Relaxed structures: SrPtGe3

In SrPtGe3, every Pt atom was replaced by Cu, Ag or Au. Each began in the structure of SrPtGe3, and the atoms and the lattice relaxed within its symmetry.

SrPtGe3 (I4mm), relaxed in SOGGA (VASP):
{"group": "I4mm", "cell": {"a": 4.458, "c": 10.048}, "sites": [["Ge", "2a", 0, 0, 0.4016], ["Ge", "4b", 0, 0.5, 0.2555], ["Pt", "2a", 0, 0, 0.6452], ["Sr", "2a", 0, 0, 0.9997]]}

SrPtGe3 (I4mm), relaxed in r2SCAN+rVV10 (our DFT code):
{"group": "I4mm", "cell": {"a": 4.491, "c": 10.082}, "sites": [["Ge", "2a", 0, 0, 0.4011], ["Ge", "4b", 0, 0.5, 0.2554], ["Pt", "2a", 0, 0, 0.6458], ["Sr", "2a", 0, 0, 0]]}

SrPtGe3 (I4mm), relaxed in HISS (our DFT code):
{"group": "I4mm", "cell": {"a": 4.468, "c": 10.147}, "sites": [["Ge", "2a", 0, 0, 0.4024], ["Ge", "4b", 0, 0.5, 0.2555], ["Pt", "2a", 0, 0, 0.6456], ["Sr", "2a", 0, 0, 0.9986]]}

SrPtGe3 (I4mm), relaxed in optB88-vdW (CP2K):
{"group": "I4mm", "cell": {"a": 4.589, "c": 10.284}, "sites": [["Ge", "2a", 0, 0, 0.4024], ["Ge", "4b", 0, 0.5, 0.2547], ["Pt", "2a", 0, 0, 0.6454], ["Sr", "2a", 0, 0, 0.0005]]}

SrCuGe3 (I4mm), relaxed in SOGGA (VASP):
{"group": "I4mm", "cell": {"a": 4.408, "c": 9.914}, "sites": [["Cu", "2a", 0, 0, 0.6444], ["Ge", "2a", 0, 0, 0.4016], ["Ge", "4b", 0, 0.5, 0.2544], ["Sr", "2a", 0, 0, 0.0027]]}

SrCuGe3 (I4mm), relaxed in r2SCAN+rVV10 (our DFT code):
{"group": "I4mm", "cell": {"a": 4.44, "c": 9.976}, "sites": [["Cu", "2a", 0, 0, 0.6446], ["Ge", "2a", 0, 0, 0.4009], ["Ge", "4b", 0, 0.5, 0.2545], ["Sr", "2a", 0, 0, 0.003]]}

SrCuGe3 (I4mm), relaxed in HISS (our DFT code):
{"group": "I4mm", "cell": {"a": 4.439, "c": 10.114}, "sites": [["Cu", "2a", 0, 0, 0.6412], ["Ge", "2a", 0, 0, 0.3981], ["Ge", "4b", 0, 0.5, 0.2568], ["Sr", "2a", 0, 0, 0.0048]]}

SrAgGe3 (I4mm), relaxed in SOGGA (VASP):
{"group": "I4mm", "cell": {"a": 4.533, "c": 10.269}, "sites": [["Ag", "2a", 0, 0, 0.6378], ["Ge", "2a", 0, 0, 0.3914], ["Ge", "4b", 0, 0.5, 0.2613], ["Sr", "2a", 0, 0, 0.0057]]}

SrAgGe3 (I4mm), relaxed in r2SCAN+rVV10 (our DFT code):
{"group": "I4mm", "cell": {"a": 4.566, "c": 10.368}, "sites": [["Ag", "2a", 0, 0, 0.6376], ["Ge", "2a", 0, 0, 0.3907], ["Ge", "4b", 0, 0.5, 0.2615], ["Sr", "2a", 0, 0, 0.0063]]}

SrAgGe3 (I4mm), relaxed in HISS (our DFT code):
{"group": "I4mm", "cell": {"a": 4.535, "c": 10.623}, "sites": [["Ag", "2a", 0, 0, 0.6338], ["Ge", "2a", 0, 0, 0.3902], ["Ge", "4b", 0, 0.5, 0.2634], ["Sr", "2a", 0, 0, 0.0068]]}

SrAuGe3 (I4mm), relaxed in WC (GPAW):
{"group": "I4mm", "cell": {"a": 4.583, "c": 10.209}, "sites": [["Au", "2a", 0, 0, 0.6399], ["Ge", "2a", 0, 0, 0.3914], ["Ge", "4b", 0, 0.5, 0.2605], ["Sr", "2a", 0, 0, 0.0054]]}

SrAuGe3 (I4mm), relaxed in r2SCAN+rVV10 (our DFT code):
{"group": "I4mm", "cell": {"a": 4.584, "c": 10.159}, "sites": [["Au", "2a", 0, 0, 0.6411], ["Ge", "2a", 0, 0, 0.3911], ["Ge", "4b", 0, 0.5, 0.2602], ["Sr", "2a", 0, 0, 0.005]]}

SrAuGe3 (I4mm), relaxed in HISS (our DFT code):
{"group": "I4mm", "cell": {"a": 4.558, "c": 10.308}, "sites": [["Au", "2a", 0, 0, 0.6394], ["Ge", "2a", 0, 0, 0.3918], ["Ge", "4b", 0, 0.5, 0.261], ["Sr", "2a", 0, 0, 0.0045]]}

SrAuGe3 (I4mm), relaxed in optB88-vdW (CP2K):
{"group": "I4mm", "cell": {"a": 4.677, "c": 10.434}, "sites": [["Au", "2a", 0, 0, 0.6389], ["Ge", "2a", 0, 0, 0.3926], ["Ge", "4b", 0, 0.5, 0.2597], ["Sr", "2a", 0, 0, 0.0068]]}

SrCuGe3 (I4mm), held on the lattice of SrPtGe3, relaxed in r2SCAN (our DFT code):
{"group": "I4mm", "cell": {"a": 4.511, "c": 10.121}, "sites": [["Cu", "2a", 0, 0, 0.6456], ["Ge", "2a", 0, 0, 0.4002], ["Ge", "4b", 0, 0.5, 0.2545], ["Sr", "2a", 0, 0, 0.0029]]}

SrCuGe3 (I4mm), held on the lattice of SrPtGe3, relaxed in PBEsol (our DFT code):
{"group": "I4mm", "cell": {"a": 4.479, "c": 10.081}, "sites": [["Cu", "2a", 0, 0, 0.6452], ["Ge", "2a", 0, 0, 0.4015], ["Ge", "4b", 0, 0.5, 0.2543], ["Sr", "2a", 0, 0, 0.0023]]}

SrCuGe3 (I4mm), held on the lattice of SrPtGe3, relaxed in SOGGA (VASP):
{"group": "I4mm", "cell": {"a": 4.457, "c": 10.047}, "sites": [["Cu", "2a", 0, 0, 0.6448], ["Ge", "2a", 0, 0, 0.4013], ["Ge", "4b", 0, 0.5, 0.2544], ["Sr", "2a", 0, 0, 0.0026]]}

SrCuGe3 (I4mm), held on the lattice of SrPtGe3, relaxed in r2SCAN+rVV10 (our DFT code):
{"group": "I4mm", "cell": {"a": 4.491, "c": 10.082}, "sites": [["Cu", "2a", 0, 0, 0.6453], ["Ge", "2a", 0, 0, 0.4005], ["Ge", "4b", 0, 0.5, 0.2544], ["Sr", "2a", 0, 0, 0.0029]]}

SrCuGe3 (I4mm), held on the lattice of SrPtGe3, relaxed in HSE06 (our DFT code):
{"group": "I4mm", "cell": {"a": 4.492, "c": 10.178}, "sites": [["Cu", "2a", 0, 0, 0.6424], ["Ge", "2a", 0, 0, 0.3984], ["Ge", "4b", 0, 0.5, 0.2563], ["Sr", "2a", 0, 0, 0.0042]]}

SrCuGe3 (I4mm), held on the lattice of SrPtGe3, relaxed in HISS (our DFT code):
{"group": "I4mm", "cell": {"a": 4.468, "c": 10.145}, "sites": [["Cu", "2a", 0, 0, 0.6415], ["Ge", "2a", 0, 0, 0.3977], ["Ge", "4b", 0, 0.5, 0.2568], ["Sr", "2a", 0, 0, 0.0048]]}
